Relaxed structures: Pb4GeSn3

In Pb4GeSn3, every Pb atom was replaced by V, Hf or Ta. Each began in the structure of Pb4GeSn3, and the atoms and the lattice relaxed within its symmetry.

Pb4GeSn3 (P-43m), relaxed in r2SCAN+rVV10 (our DFT code):
{"group": "P-43m", "cell": {"a": 6.62}, "sites": [["Ge", "1a", 0, 0, 0], ["Pb", "4e", 0.2417, 0.2417, 0.2417], ["Sn", "3c", 0, 0.5, 0.5]]}

Pb4GeSn3 (P-43m), relaxed in mBEEF (VASP):
{"group": "P-43m", "cell": {"a": 6.631}, "sites": [["Ge", "1a", 0, 0, 0], ["Pb", "4e", 0.2421, 0.2421, 0.2421], ["Sn", "3c", 0, 0.5, 0.5]]}

Pb4GeSn3 (P-43m), relaxed in rev-vdW-DF2 (CP2K):
{"group": "P-43m", "cell": {"a": 6.785}, "sites": [["Ge", "1a", 0, 0, 0], ["Pb", "4e", 0.2421, 0.2421, 0.2421], ["Sn", "3c", 0, 0.5, 0.5]]}

V4GeSn3 (P-43m), spin-polarized, not the ground state, unstable to distortion according to a learned potential, relaxed in PBEsol (our DFT code):
{"group": "P-43m", "cell": {"a": 5.915}, "sites": [["Ge", "1a", 0, 0, 0], ["Sn", "3c", 0, 0.5, 0.5], ["V", "4e", 0.2323, 0.2323, 0.2323]]}

V4GeSn3 (P-43m), spin-polarized, not the ground state, unstable to distortion according to a learned potential, relaxed in r2SCAN+rVV10 (our DFT code):
{"group": "P-43m", "cell": {"a": 6.112}, "sites": [["Ge", "1a", 0, 0, 0], ["Sn", "3c", 0, 0.5, 0.5], ["V", "4e", 0.2283, 0.2283, 0.2283]]}

V4GeSn3 (P-43m), spin-polarized, not the ground state, unstable to distortion according to a learned potential, relaxed in mBEEF (VASP):
{"group": "P-43m", "cell": {"a": 6.152}, "sites": [["Ge", "1a", 0, 0, 0], ["Sn", "3c", 0, 0.5, 0.5], ["V", "4e", 0.2322, 0.2322, 0.2322]]}

V4GeSn3 (P-43m), spin-polarized, not the ground state, unstable to distortion according to a learned potential, relaxed in HSE06 (our DFT code):
{"group": "P-43m", "cell": {"a": 6.226}, "sites": [["Ge", "1a", 0, 0, 0], ["Sn", "3c", 0, 0.5, 0.5], ["V", "4e", 0.2299, 0.2299, 0.2299]]}

Hf4GeSn3 (P-43m), unstable to distortion according to a learned potential, relaxed in PBEsol (our DFT code):
{"group": "P-43m", "cell": {"a": 6.347}, "sites": [["Ge", "1a", 0, 0, 0], ["Hf", "4e", 0.2357, 0.2357, 0.2357], ["Sn", "3c", 0, 0.5, 0.5]]}

Hf4GeSn3 (P-43m), unstable to distortion according to a learned potential, relaxed in r2SCAN+rVV10 (our DFT code):
{"group": "P-43m", "cell": {"a": 6.386}, "sites": [["Ge", "1a", 0, 0, 0], ["Hf", "4e", 0.2368, 0.2368, 0.2368], ["Sn", "3c", 0, 0.5, 0.5]]}

Hf4GeSn3 (P-43m), unstable to distortion according to a learned potential, relaxed in mBEEF (VASP):
{"group": "P-43m", "cell": {"a": 6.371}, "sites": [["Ge", "1a", 0, 0, 0], ["Hf", "4e", 0.2366, 0.2366, 0.2366], ["Sn", "3c", 0, 0.5, 0.5]]}

Hf4GeSn3 (P-43m), unstable to distortion according to a learned potential, relaxed in HSE06 (our DFT code):
{"group": "P-43m", "cell": {"a": 6.434}, "sites": [["Ge", "1a", 0, 0, 0], ["Hf", "4e", 0.2374, 0.2374, 0.2374], ["Sn", "3c", 0, 0.5, 0.5]]}

Ta4GeSn3 (P-43m), unstable to distortion according to a learned potential, relaxed in PBEsol (our DFT code):
{"group": "P-43m", "cell": {"a": 6.113}, "sites": [["Ge", "1a", 0, 0, 0], ["Sn", "3c", 0, 0.5, 0.5], ["Ta", "4e", 0.2336, 0.2336, 0.2336]]}

Ta4GeSn3 (P-43m), unstable to distortion according to a learned potential, relaxed in r2SCAN+rVV10 (our DFT code):
{"group": "P-43m", "cell": {"a": 6.139}, "sites": [["Ge", "1a", 0, 0, 0], ["Sn", "3c", 0, 0.5, 0.5], ["Ta", "4e", 0.2337, 0.2337, 0.2337]]}

Ta4GeSn3 (P-43m), unstable to distortion according to a learned potential, relaxed in mBEEF (VASP):
{"group": "P-43m", "cell": {"a": 6.101}, "sites": [["Ge", "1a", 0, 0, 0], ["Sn", "3c", 0, 0.5, 0.5], ["Ta", "4e", 0.2327, 0.2327, 0.2327]]}

Ta4GeSn3 (P-43m), unstable to distortion according to a learned potential, relaxed in HSE06 (our DFT code):
{"group": "P-43m", "cell": {"a": 6.161}, "sites": [["Ge", "1a", 0, 0, 0], ["Sn", "3c", 0, 0.5, 0.5], ["Ta", "4e", 0.234, 0.234, 0.234]]}

Ta4GeSn3 (P-43m), unstable to distortion according to a learned potential, relaxed in rev-vdW-DF2 (CP2K):
{"group": "P-43m", "cell": {"a": 6.201}, "sites": [["Ge", "1a", 0, 0, 0], ["Sn", "3c", 0, 0.5, 0.5], ["Ta", "4e", 0.2333, 0.2333, 0.2333]]}

Hf4GeSn3 (P-43m), held on the lattice of Pb4GeSn3, relaxed in r2SCAN (our DFT code):
{"group": "P-43m", "cell": {"a": 6.662}, "sites": [["Ge", "1a", 0, 0, 0], ["Hf", "4e", 0.2374, 0.2374, 0.2374], ["Sn", "3c", 0, 0.5, 0.5]]}

Hf4GeSn3 (P-43m), held on the lattice of Pb4GeSn3, relaxed in PBEsol (our DFT code):
{"group": "P-43m", "cell": {"a": 6.63}, "sites": [["Ge", "1a", 0, 0, 0], ["Hf", "4e", 0.2366, 0.2366, 0.2366], ["Sn", "3c", 0, 0.5, 0.5]]}

Hf4GeSn3 (P-43m), held on the lattice of Pb4GeSn3, relaxed in r2SCAN+rVV10 (our DFT code):
{"group": "P-43m", "cell": {"a": 6.62}, "sites": [["Ge", "1a", 0, 0, 0], ["Hf", "4e", 0.2373, 0.2373, 0.2373], ["Sn", "3c", 0, 0.5, 0.5]]}

Hf4GeSn3 (P-43m), held on the lattice of Pb4GeSn3, relaxed in mBEEF (VASP):
{"group": "P-43m", "cell": {"a": 6.631}, "sites": [["Ge", "1a", 0, 0, 0], ["Hf", "4e", 0.2372, 0.2372, 0.2372], ["Sn", "3c", 0, 0.5, 0.5]]}

Hf4GeSn3 (P-43m), held on the lattice of Pb4GeSn3, relaxed in HSE06 (our DFT code):
{"group": "P-43m", "cell": {"a": 6.647}, "sites": [["Ge", "1a", 0, 0, 0], ["Hf", "4e", 0.2378, 0.2378, 0.2378], ["Sn", "3c", 0, 0.5, 0.5]]}
